Relaxed structures: RbHg2

Films of RbHg2 with (100) faces were cut to different thicknesses. Each has the bulk's composition, and bare surfaces. The in-plane lattice was held at the bulk's, and all atoms relaxed.

RbHg2 (Imma), relaxed in PBEsol (VASP):
{"group": "Imma", "cell": {"a": 5.306, "b": 8.392, "c": 8.893}, "sites": [["Hg", "8h", 0, 0.0657, 0.6638], ["Rb", "4e", 0, 0.25, 0.055]]}

The (100) surface of RbHg2 (Imma), 5.3 Å film, relaxed in PBEsol (VASP):
12
Lattice="8.3907 0 0 0 8.892 0 0 0 15.6531" pbc="T T F"
Rb 2.098 3.861 6.337
Rb 6.293 5.031 6.337
Hg 4.786 1.365 6.569
Hg 7.8 1.365 6.569
Hg 0.591 7.527 6.569
Hg 3.605 7.527 6.569
Hg 4.786 3.081 9.084
Hg 7.8 3.081 9.084
Hg 0.591 5.811 9.084
Hg 3.605 5.811 9.084
Rb 2.098 0.585 9.316
Rb 6.293 8.307 9.316

The (100) surface of RbHg2 (Imma), 5.3 Å film, relaxed in PBE (SIESTA):
12
Lattice="8.4055 0 0 0 9.0195 0 0 0 15.6531" pbc="T T F"
Rb 2.101 3.946 6.351
Rb 6.304 5.073 6.351
Hg 4.774 1.443 6.568
Hg 7.834 1.443 6.568
Hg 0.571 7.576 6.568
Hg 3.632 7.576 6.568
Hg 4.774 3.067 9.086
Hg 7.834 3.067 9.086
Hg 0.571 5.953 9.086
Hg 3.632 5.953 9.086
Rb 2.101 0.563 9.302
Rb 6.304 8.456 9.302

The (100) surface of RbHg2 (Imma), 8.0 Å film, relaxed in PBEsol (VASP):
18
Lattice="8.3907 0 0 0 8.892 0 0 0 18.3062" pbc="T T F"
Rb 2.098 3.931 6.445
Rb 6.293 4.961 6.445
Hg 4.771 1.405 6.531
Hg 7.815 1.405 6.531
Hg 0.575 7.487 6.531
Hg 3.62 7.487 6.531
Rb 2.098 0.572 9.153
Hg 4.768 3.043 9.153
Hg 7.819 3.043 9.153
Hg 0.572 5.849 9.153
Hg 3.623 5.849 9.153
Rb 6.293 8.32 9.153
Hg 4.771 1.405 11.775
Hg 7.815 1.405 11.775
Hg 0.575 7.487 11.775
Hg 3.62 7.487 11.775
Rb 2.098 3.931 11.861
Rb 6.293 4.961 11.861

The (100) surface of RbHg2 (Imma), 8.0 Å film, relaxed in PBE (SIESTA):
18
Lattice="8.4055 0 0 0 9.0195 0 0 0 18.3062" pbc="T T F"
Hg 4.771 1.442 6.546
Hg 7.838 1.442 6.546
Rb 2.101 4.002 6.519
Rb 6.304 5.018 6.519
Hg 0.568 7.577 6.546
Hg 3.635 7.577 6.546
Rb 2.101 0.574 9.153
Hg 4.759 3.062 9.153
Hg 7.849 3.062 9.153
Hg 0.556 5.958 9.153
Hg 3.646 5.958 9.153
Rb 6.304 8.445 9.153
Hg 4.771 1.442 11.76
Hg 7.838 1.442 11.76
Rb 2.101 4.002 11.788
Rb 6.304 5.018 11.788
Hg 0.568 7.577 11.76
Hg 3.635 7.577 11.76

The (100) surface of RbHg2 (Imma), 10.6 Å film, relaxed in PBEsol (VASP):
24
Lattice="8.3907 0 0 0 8.892 0 0 0 20.9593" pbc="T T F"
Hg 4.776 1.39 6.504
Hg 7.811 1.39 6.504
Rb 2.098 3.926 6.486
Rb 6.293 4.967 6.486
Hg 0.58 7.502 6.504
Hg 3.615 7.502 6.504
Hg 4.747 3.003 9.137
Hg 7.84 3.003 9.137
Hg 0.551 5.889 9.137
Hg 3.644 5.889 9.137
Rb 2.098 0.51 9.213
Rb 6.293 8.382 9.213
Rb 2.098 3.936 11.746
Rb 6.293 4.956 11.746
Hg 4.747 1.443 11.822
Hg 7.84 1.443 11.822
Hg 0.551 7.449 11.822
Hg 3.644 7.449 11.822
Rb 2.098 0.52 14.474
Hg 4.776 3.056 14.456
Hg 7.811 3.056 14.456
Hg 0.58 5.836 14.456
Hg 3.615 5.836 14.456
Rb 6.293 8.372 14.474

The (100) surface of RbHg2 (Imma), 10.6 Å film, relaxed in PBE (SIESTA):
24
Lattice="8.4055 0 0 0 9.0195 0 0 0 20.9593" pbc="T T F"
Hg 4.77 1.429 6.573
Hg 7.838 1.429 6.573
Rb 2.101 3.997 6.582
Rb 6.304 5.023 6.582
Hg 0.568 7.59 6.573
Hg 3.635 7.59 6.573
Rb 2.101 0.541 9.236
Hg 4.757 3.041 9.175
Hg 7.851 3.041 9.175
Hg 0.554 5.978 9.175
Hg 3.649 5.978 9.175
Rb 6.304 8.479 9.236
Rb 2.101 3.969 11.723
Rb 6.304 5.051 11.723
Hg 4.757 1.469 11.785
Hg 7.851 1.469 11.785
Hg 0.554 7.551 11.785
Hg 3.649 7.551 11.785
Rb 2.101 0.513 14.378
Hg 4.77 3.08 14.387
Hg 7.838 3.08 14.387
Hg 0.568 5.939 14.387
Hg 3.635 5.939 14.387
Rb 6.304 8.506 14.378
